Relaxed structures: Na2AgCl3

In Na2AgCl3, every Cl atom was replaced by F, Br or I. Each began in the structure of Na2AgCl3, and the atoms and the lattice relaxed within its symmetry.

Na2AgCl3 (Immm), relaxed in r2SCAN:
{"group": "Immm", "cell": {"a": 3.965, "b": 5.578, "c": 11.816}, "sites": [["Ag", "2a", 0, 0, 0], ["Cl", "2d", 0, 0.5, 0], ["Cl", "4j", 0, 0.5, 0.334], ["Na", "4i", 0, 0, 0.3345]]}

Na2AgBr3 (Immm), relaxed in PBEsol:
{"group": "Immm", "cell": {"a": 4.151, "b": 5.838, "c": 12.286}, "sites": [["Ag", "2a", 0, 0, 0], ["Br", "2d", 0, 0.5, 0], ["Br", "4j", 0, 0.5, 0.3412], ["Na", "4i", 0, 0, 0.3335]]}

Na2AgI3 (Immm), relaxed in PBEsol:
{"group": "Immm", "cell": {"a": 4.409, "b": 6.268, "c": 13.254}, "sites": [["Ag", "2a", 0, 0, 0], ["I", "2d", 0, 0.5, 0], ["I", "4j", 0, 0.5, 0.3458], ["Na", "4i", 0, 0, 0.3315]]}

Na2AgBr3 (Immm), held on the lattice of Na2AgCl3, relaxed in r2SCAN:
{"group": "Immm", "cell": {"a": 3.965, "b": 5.578, "c": 11.816}, "sites": [["Ag", "2a", 0, 0, 0], ["Br", "2d", 0, 0.5, 0], ["Br", "4j", 0, 0.5, 0.3326], ["Na", "4i", 0, 0, 0.3344]]}

Na2AgBr3 (Immm), held on the lattice of Na2AgCl3, relaxed in PBEsol:
{"group": "Immm", "cell": {"a": 3.951, "b": 5.542, "c": 11.667}, "sites": [["Ag", "2a", 0, 0, 0], ["Br", "2d", 0, 0.5, 0], ["Br", "4j", 0, 0.5, 0.3354], ["Na", "4i", 0, 0, 0.3337]]}
